Relaxed structures: Ca4SiGeO8

In Ca4SiGeO8, every Ge atom was replaced by Ti or Sn. Each began in the structure of Ca4SiGeO8, and the atoms and the lattice relaxed within its symmetry.

Ca4SiGeO8 (Cmmm), relaxed in PBEsol (VASP):
{"group": "Cmmm", "cell": {"a": 5.164, "b": 11.638, "c": 5.163}, "sites": [["Ca", "4i", 0, 0.3552, 0], ["Ca", "4j", 0, 0.1474, 0.5], ["Ge", "2a", 0, 0, 0], ["O", "4i", 0, 0.1618, 0], ["O", "4j", 0, 0.3435, 0.5], ["O", "8o", 0.2432, 0.5, 0.2569], ["Si", "2c", 0, 0.5, 0.5]]}

Ca4SiGeO8 (Cmmm), relaxed in mBEEF (VASP):
{"group": "Cmmm", "cell": {"a": 5.182, "b": 11.779, "c": 5.178}, "sites": [["Ca", "4i", 0, 0.3554, 0], ["Ca", "4j", 0, 0.1462, 0.5], ["Ge", "2a", 0, 0, 0], ["O", "4i", 0, 0.1587, 0], ["O", "4j", 0, 0.3456, 0.5], ["O", "8o", 0.2431, 0.5, 0.2569], ["Si", "2c", 0, 0.5, 0.5]]}

Ca4TiSiO8 (Cmmm), relaxed in PBEsol (VASP):
{"group": "Cmmm", "cell": {"a": 5.19, "b": 11.8, "c": 5.185}, "sites": [["Ca", "4i", 0, 0.3552, 0], ["Ca", "4j", 0, 0.1492, 0.5], ["O", "4i", 0, 0.1661, 0], ["O", "4j", 0, 0.3436, 0.5], ["O", "8o", 0.24, 0.5, 0.2606], ["Si", "2c", 0, 0.5, 0.5], ["Ti", "2a", 0, 0, 0]]}

Ca4TiSiO8 (Cmmm), relaxed in r2SCAN (VASP):
{"group": "Cmmm", "cell": {"a": 5.199, "b": 11.887, "c": 5.194}, "sites": [["Ca", "4i", 0, 0.3553, 0], ["Ca", "4j", 0, 0.1491, 0.5], ["O", "4i", 0, 0.1654, 0], ["O", "4j", 0, 0.3446, 0.5], ["O", "8o", 0.2394, 0.5, 0.2611], ["Si", "2c", 0, 0.5, 0.5], ["Ti", "2a", 0, 0, 0]]}

Ca4TiSiO8 (Cmmm), relaxed in mBEEF (VASP):
{"group": "Cmmm", "cell": {"a": 5.21, "b": 11.988, "c": 5.199}, "sites": [["Ca", "4i", 0, 0.3559, 0], ["Ca", "4j", 0, 0.1485, 0.5], ["O", "4i", 0, 0.164, 0], ["O", "4j", 0, 0.346, 0.5], ["O", "8o", 0.2395, 0.5, 0.261], ["Si", "2c", 0, 0.5, 0.5], ["Ti", "2a", 0, 0, 0]]}

Ca4SnSiO8 (Cmmm), unstable to distortion according to a learned potential, relaxed in PBEsol (VASP):
{"group": "Cmmm", "cell": {"a": 5.345, "b": 11.805, "c": 5.321}, "sites": [["Ca", "4i", 0, 0.3566, 0], ["Ca", "4j", 0, 0.1515, 0.5], ["O", "4i", 0, 0.1711, 0], ["O", "4j", 0, 0.3432, 0.5], ["O", "8o", 0.2333, 0.5, 0.266], ["Si", "2c", 0, 0.5, 0.5], ["Sn", "2a", 0, 0, 0]]}

Ca4SnSiO8 (Cmmm), unstable to distortion according to a learned potential, relaxed in r2SCAN (VASP):
{"group": "Cmmm", "cell": {"a": 5.336, "b": 11.904, "c": 5.316}, "sites": [["Ca", "4i", 0, 0.3563, 0], ["Ca", "4j", 0, 0.1512, 0.5], ["O", "4i", 0, 0.1699, 0], ["O", "4j", 0, 0.3442, 0.5], ["O", "8o", 0.2333, 0.5, 0.2662], ["Si", "2c", 0, 0.5, 0.5], ["Sn", "2a", 0, 0, 0]]}

Ca4SnSiO8 (Cmmm), unstable to distortion according to a learned potential, relaxed in mBEEF (VASP):
{"group": "Cmmm", "cell": {"a": 5.35, "b": 11.99, "c": 5.329}, "sites": [["Ca", "4i", 0, 0.3565, 0], ["Ca", "4j", 0, 0.1505, 0.5], ["O", "4i", 0, 0.1687, 0], ["O", "4j", 0, 0.3455, 0.5], ["O", "8o", 0.2333, 0.5, 0.2664], ["Si", "2c", 0, 0.5, 0.5], ["Sn", "2a", 0, 0, 0]]}

Ca4SnSiO8 (Cmmm), held on the lattice of Ca4SiGeO8, relaxed in HSE06 (VASP):
{"group": "Cmmm", "cell": {"a": 5.16, "b": 11.69, "c": 5.159}, "sites": [["Ca", "4i", 0, 0.3554, 0], ["Ca", "4j", 0, 0.1519, 0.5], ["O", "4i", 0, 0.1711, 0], ["O", "4j", 0, 0.3423, 0.5], ["O", "8o", 0.2337, 0.5, 0.2667], ["Si", "2c", 0, 0.5, 0.5], ["Sn", "2a", 0, 0, 0]]}

Ca4SnSiO8 (Cmmm), held on the lattice of Ca4SiGeO8, relaxed in PBEsol (VASP):
{"group": "Cmmm", "cell": {"a": 5.164, "b": 11.638, "c": 5.163}, "sites": [["Ca", "4i", 0, 0.3558, 0], ["Ca", "4j", 0, 0.1519, 0.5], ["O", "4i", 0, 0.1723, 0], ["O", "4j", 0, 0.3412, 0.5], ["O", "8o", 0.2337, 0.5, 0.2668], ["Si", "2c", 0, 0.5, 0.5], ["Sn", "2a", 0, 0, 0]]}

Ca4SnSiO8 (Cmmm), held on the lattice of Ca4SiGeO8, relaxed in r2SCAN (VASP):
{"group": "Cmmm", "cell": {"a": 5.162, "b": 11.722, "c": 5.161}, "sites": [["Ca", "4i", 0, 0.3555, 0], ["Ca", "4j", 0, 0.1518, 0.5], ["O", "4i", 0, 0.1712, 0], ["O", "4j", 0, 0.342, 0.5], ["O", "8o", 0.2335, 0.5, 0.267], ["Si", "2c", 0, 0.5, 0.5], ["Sn", "2a", 0, 0, 0]]}

Ca4SnSiO8 (Cmmm), held on the lattice of Ca4SiGeO8, relaxed in mBEEF (VASP):
{"group": "Cmmm", "cell": {"a": 5.182, "b": 11.779, "c": 5.178}, "sites": [["Ca", "4i", 0, 0.356, 0], ["Ca", "4j", 0, 0.1514, 0.5], ["O", "4i", 0, 0.1702, 0], ["O", "4j", 0, 0.3432, 0.5], ["O", "8o", 0.2333, 0.5, 0.2672], ["Si", "2c", 0, 0.5, 0.5], ["Sn", "2a", 0, 0, 0]]}
